Relaxed structures: BaSrNb2O6

Biaxial strain was applied to BaSrNb2O6 in the (001) plane. Positive strain is tensile. The atoms and the rest of the lattice relaxed, so that the only stress is the imposed one.

BaSrNb2O6 (Fm-3m), +0.5% biaxial strain in the (001) plane, relaxed in LDA:
{"group": "I4/mmm", "cell": {"a": 5.705, "c": 8.007}, "sites": [["Ba", "2a", 0, 0, 0], ["Nb", "4d", 0, 0.5, 0.25], ["O", "4c", 0, 0.5, 0], ["O", "8f", 0.25, 0.25, 0.25], ["Sr", "2b", 0, 0, 0.5]]}

BaSrNb2O6 (Fm-3m), +1% biaxial strain in the (001) plane, relaxed in LDA:
{"group": "I4/mmm", "cell": {"a": 5.734, "c": 7.986}, "sites": [["Ba", "2b", 0, 0, 0.5], ["Nb", "4d", 0, 0.5, 0.25], ["O", "4c", 0, 0.5, 0], ["O", "8f", 0.25, 0.25, 0.25], ["Sr", "2a", 0, 0, 0]]}

BaSrNb2O6 (Fm-3m), +1.5% biaxial strain in the (001) plane, relaxed in LDA:
{"group": "I4/mmm", "cell": {"a": 5.762, "c": 7.966}, "sites": [["Ba", "2b", 0, 0, 0.5], ["Nb", "4d", 0, 0.5, 0.25], ["O", "4c", 0, 0.5, 0], ["O", "8f", 0.25, 0.25, 0.25], ["Sr", "2a", 0, 0, 0]]}

BaSrNb2O6 (Fm-3m), +1.5% biaxial strain in the (001) plane, other dimensions held, relaxed in LDA:
{"group": "I4/mmm", "cell": {"a": 5.762, "c": 8.029}, "sites": [["Ba", "2b", 0, 0, 0.5], ["Nb", "4d", 0, 0.5, 0.25], ["O", "4c", 0, 0.5, 0], ["O", "8f", 0.25, 0.25, 0.25], ["Sr", "2a", 0, 0, 0]]}
